Relaxed structures: Ba2AlTaO6

In Ba2AlTaO6, every Al atom was replaced by Ti or Ga. Each began in the structure of Ba2AlTaO6, and the atoms and the lattice relaxed within its symmetry.

Ba2AlTaO6 (P4/mmm), relaxed in SCAN+rVV10 (VASP):
{"group": "P4/mmm", "cell": {"a": 3.993, "c": 7.98}, "sites": [["Al", "1d", 0.5, 0.5, 0.5], ["Ba", "2g", 0, 0, 0.2744], ["O", "2e", 0, 0.5, 0.5], ["O", "2f", 0, 0.5, 0], ["O", "2h", 0.5, 0.5, 0.2467], ["Ta", "1c", 0.5, 0.5, 0]]}

Ba2TiTaO6 (P4/mmm), relaxed in SCAN+rVV10 (VASP):
{"group": "P4/mmm", "cell": {"a": 4.037, "c": 8.092}, "sites": [["Ba", "2g", 0, 0, 0.2629], ["O", "2e", 0, 0.5, 0.5], ["O", "2f", 0, 0.5, 0], ["O", "2h", 0.5, 0.5, 0.2469], ["Ta", "1c", 0.5, 0.5, 0], ["Ti", "1d", 0.5, 0.5, 0.5]]}

Ba2GaTaO6 (P4/mmm), relaxed in r2SCAN (VASP):
{"group": "P4/mmm", "cell": {"a": 4.026, "c": 8.21}, "sites": [["Ba", "2g", 0, 0, 0.2738], ["Ga", "1d", 0.5, 0.5, 0.5], ["O", "2e", 0, 0.5, 0.5], ["O", "2f", 0, 0.5, 0], ["O", "2h", 0.5, 0.5, 0.2394], ["Ta", "1c", 0.5, 0.5, 0]]}

Ba2GaTaO6 (P4/mmm), relaxed in SCAN+rVV10 (VASP):
{"group": "P4/mmm", "cell": {"a": 4.012, "c": 8.167}, "sites": [["Ba", "2g", 0, 0, 0.2737], ["Ga", "1d", 0.5, 0.5, 0.5], ["O", "2e", 0, 0.5, 0.5], ["O", "2f", 0, 0.5, 0], ["O", "2h", 0.5, 0.5, 0.2397], ["Ta", "1c", 0.5, 0.5, 0]]}

Ba2TiTaO6 (P4/mmm), held on the lattice of Ba2AlTaO6, relaxed in r2SCAN (VASP):
{"group": "P4/mmm", "cell": {"a": 4.007, "c": 8.015}, "sites": [["Ba", "2g", 0, 0, 0.2627], ["O", "2e", 0, 0.5, 0.5], ["O", "2f", 0, 0.5, 0], ["O", "2h", 0.5, 0.5, 0.2483], ["Ta", "1c", 0.5, 0.5, 0], ["Ti", "1d", 0.5, 0.5, 0.5]]}

Ba2TiTaO6 (P4/mmm), held on the lattice of Ba2AlTaO6, relaxed in PBEsol (VASP):
{"group": "P4/mmm", "cell": {"a": 3.992, "c": 7.973}, "sites": [["Ba", "2g", 0, 0, 0.2631], ["O", "2e", 0, 0.5, 0.5], ["O", "2f", 0, 0.5, 0], ["O", "2h", 0.5, 0.5, 0.2494], ["Ta", "1c", 0.5, 0.5, 0], ["Ti", "1d", 0.5, 0.5, 0.5]]}

Ba2TiTaO6 (P4/mmm), held on the lattice of Ba2AlTaO6, relaxed in SCAN+rVV10 (VASP):
{"group": "P4/mmm", "cell": {"a": 3.993, "c": 7.981}, "sites": [["Ba", "2g", 0, 0, 0.2625], ["O", "2e", 0, 0.5, 0.5], ["O", "2f", 0, 0.5, 0], ["O", "2h", 0.5, 0.5, 0.2486], ["Ta", "1c", 0.5, 0.5, 0], ["Ti", "1d", 0.5, 0.5, 0.5]]}
